Orthorhombic Fe3Al2 from first principles

The starting structure is a calculated one from the Alexandria database (agm005507232).

VASP relaxed the cell in PBEsol, with PBE PAW potentials (Al, Fe), a 450 eV cutoff, Gaussian smearing of 0.1 eV. That geometry also served for r2SCAN (VASP). A copy was also relaxed with the machine-learned potential PET-OMat-S.

Computing times, on virtual CPUs of a shared Intel Xeon server
Method | k-points | One run
PBEsol (VASP) | 9×9×9 | not given
r2SCAN (VASP) | 9×9×9 | not given
OFR2 (VASP) | 9×9×9 | not given
PET-OMat-S | n/a | under 1 s on 1 CPU
PBEsol+DMFT (w2dynamics) | 8×8×8 | 11 min on 8 CPUs
One run is the wall time to compute the 10-atom cell from scratch, at fixed geometry with those k-points, plus any analysis of its bands, orbitals and charges, which differs between methods. DMFT's k-points and times are for primitive cells, which can have fewer atoms, and one run covers its bands and all the iterations of its loop.

The density of states is a broadened average over interpolated bands, and can be 20% or more from the value at the Fermi level itself. Bulk Fe3Al2 was computed with parallel spins. At its relaxed geometry under PBEsol, one antiparallel start ends about 180 meV per magnetic atom higher, and no other order was tried. The k-mesh alone can make changes of about 3% in the density of states, so its trend here is hardly resolved. A review of the runs doubts the density of states from OFR2 (VASP) and r2SCAN (VASP), as the average over energy may be far from the value at the Fermi level itself, and can even change the other way.

The crystal is orthorhombic (Fdd2). Its primitive cell in extended XYZ format, in Å:
10
Lattice="-2.3024 0 6.1274 -2.3024 -4.2782 0 0 -4.2782 6.1274" pbc="T T T"
Al -2.603 -4.022 2.424
Al -2.603 -4.534 9.83
Al -1.452 -2.395 5.488
Al -1.452 -6.161 6.767
Fe -4.585 -4.278 6.127
Fe -1.131 -2.139 3.064
Fe -2.514 -3.974 7.341
Fe -2.514 -4.583 4.914
Fe -3.666 -6.722 10.405
Fe -3.666 -6.113 7.977

Method | Formation energy (eV/atom) | Spin moment per atom (μB) | Volume per atom (Å³) | Density of states at E_F (states/eV per atom)
PBEsol | −0.191 | 1.19 | 12.07 | 0.78
PET-OMat-S | −0.191 | n/a | 12.49 | n/a
r2SCAN | n/a | 1.42 | n/a | 0.52

It has no band gap in PBEsol, and the states at the Fermi level are mainly Fe d. Dynamical mean-field theory (PBEsol+DMFT in w2dynamics; U = 6.6 eV and J = 0.82 eV on Fe d) describes the paramagnet at 600 K. Such results depend on U and J. The paramagnet is a metal whose quasiparticles are damped, so its mass enhancement is rough. It has a mass enhancement of 2.9 and unscreened d moments of up to 1.3 μB.

At 0 K, PET-OMat-S finds it unstable against strain.